Relaxed structures: MnPt2

In MnPt2, every Mn atom was replaced by Ti, V, Fe or Re. Each began in the structure of MnPt2, and the atoms and the lattice relaxed within its symmetry.

VPt2 (I41/amd), relaxed in PBEsol (VASP):
{"group": "I4_1/amd", "origin": 2, "cell": {"a": 3.854, "c": 22.9}, "sites": [["Pt", "8e", 0, 0.25, 0.1239], ["Pt", "8e", 0, 0.25, 0.7899], ["V", "8e", 0, 0.25, 0.289]]}

FePt2 (I41/amd), spin-polarized, not the ground state, relaxed in PBEsol (VASP):
{"group": "I4_1/amd", "origin": 2, "cell": {"a": 3.816, "c": 23.115}, "sites": [["Fe", "8e", 0, 0.25, 0.7919], ["Pt", "8e", 0, 0.25, 0.1257], ["Pt", "8e", 0, 0.25, 0.29]]}

RePt2 (I41/amd), relaxed in PBEsol (VASP):
{"group": "I4_1/amd", "origin": 2, "cell": {"a": 3.909, "c": 23.314}, "sites": [["Pt", "8e", 0, 0.25, 0.1228], ["Pt", "8e", 0, 0.25, 0.7904], ["Re", "8e", 0, 0.25, 0.2859]]}

VPt2 (I41/amd), held on the lattice of MnPt2, relaxed in PBEsol (VASP):
{"group": "I4_1/amd", "origin": 2, "cell": {"a": 3.851, "c": 23.219}, "sites": [["Pt", "8e", 0, 0.25, 0.1263], ["Pt", "8e", 0, 0.25, 0.2898], ["V", "8e", 0, 0.25, 0.789]]}
